Relaxed structures: Sn3Ge5

In Sn3Ge5, every Sn atom was replaced by Si or Pb. Each began in the structure of Sn3Ge5, and the atoms and the lattice relaxed within its symmetry.

Sn3Ge5 (Cm), relaxed in PBEsol (GPAW):
{"group": "Cm", "cell": {"a": 15.721, "b": 4.229, "c": 7.333, "beta": 117.44}, "sites": [["Ge", "2a", 0.0263, 0, 0.701], ["Ge", "2a", 0.2064, 0, 0.8588], ["Ge", "2a", 0.2319, 0.5, 0.4126], ["Ge", "2a", 0.2854, 0, 0.6248], ["Ge", "2a", 0.4685, 0, 0.7979], ["Sn", "2a", 0.0445, 0.5, 0.2014], ["Sn", "2a", 0.27, 0.5, 0.0972], ["Sn", "2a", 0.4671, 0.5, 0.3064]]}

Sn3Ge5 (Cm), relaxed in LAK (VASP):
{"group": "Cm", "cell": {"a": 16.151, "b": 4.328, "c": 7.533, "beta": 117.52}, "sites": [["Ge", "2a", 0.0282, 0, 0.7025], ["Ge", "2a", 0.2082, 0, 0.8617], ["Ge", "2a", 0.2291, 0.5, 0.4084], ["Ge", "2a", 0.2845, 0, 0.6222], ["Ge", "2a", 0.4685, 0, 0.7967], ["Sn", "2a", 0.0421, 0.5, 0.1992], ["Sn", "2a", 0.2713, 0.5, 0.1], ["Sn", "2a", 0.468, 0.5, 0.3092]]}

Si3Ge5 (Cm), relaxed in PBEsol (GPAW):
{"group": "Cm", "cell": {"a": 14.67, "b": 3.934, "c": 6.815, "beta": 117.65}, "sites": [["Ge", "2a", 0.0325, 0, 0.6957], ["Ge", "2a", 0.2151, 0.5, 0.3773], ["Ge", "2a", 0.2218, 0, 0.8929], ["Ge", "2a", 0.2805, 0, 0.6125], ["Ge", "2a", 0.4689, 0, 0.8049], ["Si", "2a", 0.0283, 0.5, 0.1984], ["Si", "2a", 0.2846, 0.5, 0.1194], ["Si", "2a", 0.4683, 0.5, 0.2989]]}

Si3Ge5 (Cm), relaxed in LAK (VASP):
{"group": "Cm", "cell": {"a": 14.864, "b": 3.982, "c": 6.903, "beta": 117.62}, "sites": [["Ge", "2a", 0.0324, 0, 0.6949], ["Ge", "2a", 0.2148, 0.5, 0.3762], ["Ge", "2a", 0.2221, 0, 0.8942], ["Ge", "2a", 0.2804, 0, 0.6124], ["Ge", "2a", 0.4688, 0, 0.8056], ["Si", "2a", 0.028, 0.5, 0.1986], ["Si", "2a", 0.2853, 0.5, 0.1201], ["Si", "2a", 0.4681, 0.5, 0.298]]}

Pb3Ge5 (Cm), relaxed in PBEsol (GPAW):
{"group": "Cm", "cell": {"a": 14.471, "b": 3.809, "c": 9.078, "beta": 119.05}, "sites": [["Ge", "2a", 0.0169, 0.5, 0.1975], ["Ge", "2a", 0.2121, 0.5, 0.3966], ["Ge", "2a", 0.2379, 0.5, 0.1452], ["Ge", "2a", 0.2595, 0, 0.5901], ["Ge", "2a", 0.4347, 0.5, 0.2674], ["Pb", "2a", 0.0604, 0, 0.612], ["Pb", "2a", 0.2848, 0, 0.9439], ["Pb", "2a", 0.4937, 0, 0.8473]]}

Pb3Ge5 (Cm), relaxed in LAK (VASP) (doubtful: this method may have relaxed the cell to another structure than the given one):
{"group": "Cm", "cell": {"a": 15.363, "b": 3.95, "c": 9.357, "beta": 117.17}, "sites": [["Ge", "2a", 0.0162, 0.5, 0.1895], ["Ge", "2a", 0.2023, 0.5, 0.3713], ["Ge", "2a", 0.2424, 0, 0.5553], ["Ge", "2a", 0.2777, 0.5, 0.1867], ["Ge", "2a", 0.4586, 0.5, 0.2933], ["Pb", "2a", 0.0728, 0, 0.6272], ["Pb", "2a", 0.2768, 0, 0.9623], ["Pb", "2a", 0.4534, 0, 0.8145]]}

Pb3Ge5 (Cm), held on the lattice of Sn3Ge5, relaxed in PBEsol (GPAW):
{"group": "Cm", "cell": {"a": 15.721, "b": 4.23, "c": 7.333, "beta": 117.44}, "sites": [["Ge", "2a", 0.1626, 0, 0.7249], ["Ge", "2a", 0.3082, 0, 0.6461], ["Ge", "2a", 0.3087, 0.5, 0.4476], ["Ge", "2a", 0.49, 0, 0.9217], ["Ge", "2a", 0.492, 0.5, 0.706], ["Pb", "2a", 0.1046, 0.5, 0.4002], ["Pb", "2a", 0.2032, 0.5, 0.0127], ["Pb", "2a", 0.4308, 0.5, 0.1407]]}
